Tl3TaTe4 (I-43m)

This crystal was built from Tl3TaS4 (I-43m) by replacing S by Te.

We optimised the atoms and lattice with plane-wave PBEsol in Quantum ESPRESSO, keeping the symmetry. For comparison we relaxed it with the hybrid HSE06 (VASP), the machine-learned potential PET-OMat-S and r2SCAN (VASP).

Computing times, on virtual CPUs of a shared Intel Xeon server
Method | k-points | One run
PBEsol (Quantum ESPRESSO) | 5×5×5 | 3.4 min on 2 CPUs
r2SCAN (VASP) | 5×5×5 | not given
DD-RSH-CAM (VASP) | 3×3×3 | not given
HSE06 (VASP) | 3×3×3 | not given
PET-OMat-S | n/a | under 1 s on 1 CPU
One run is the wall time to compute the 8-atom cell from scratch, at fixed geometry with those k-points, plus any analysis of its bands, orbitals and charges, which differs between methods. One run of DD-RSH-CAM (VASP) leaves out the run for its permittivity. Semilocal runs correct the energies, forces and stresses of HSE06 (VASP) for a coarse k-mesh, and a single run's time leaves them out.

Spin-orbit coupling is left out of the properties listed below, though the crystal holds Te and Tl. The HSE06 k-mesh is coarse, which can put its gap about 0.05 eV off.

data_Tl3TaTe4
_symmetry_space_group_name_H-M 'I-43m'
_symmetry_Int_Tables_number 217
_cell_length_a 8.185
_cell_length_b 8.185
_cell_length_c 8.185
_cell_angle_alpha 90
_cell_angle_beta 90
_cell_angle_gamma 90
loop_
_atom_site_label
_atom_site_fract_x
_atom_site_fract_y
_atom_site_fract_z
Te1 0.3161 0.3161 0.3161
Ta1 0 0 0
Tl1 0 0 0.5

At 0 K, PBEsol finds no imaginary vibration at the zone centre, though SOGGA11 in the program VASP finds it unstable, with imaginary vibration at the zone centre (down to 51i cm⁻¹).

Property | PBEsol | HSE06 | PET-OMat-S | r2SCAN
Band gap (eV) | 1.27 | 2.08 | n/a | 1.78
Formation energy (eV/atom) | −0.199 | −0.383 | −0.317 | −0.400
Volume per atom (Å³) | 34.28 | 37.44 | 37.78 | 37.12
Bulk modulus (GPa) | 22 | n/a | 15 | n/a
Harmonic-mean electron mass (m_e) | 0.572 | n/a | n/a | 0.577
Harmonic-mean hole mass (m_e) | n/a | n/a | n/a | 0.60
Shear modulus (GPa) | 6 | n/a | 3 | n/a

In PBEsol the gap is direct; the valence edge is mainly Te p; the conduction edge is mainly Tl p and Ta d. SOGGA11 in the program VASP disagrees on the harmonic-mean electron mass, giving 1.879 m_e.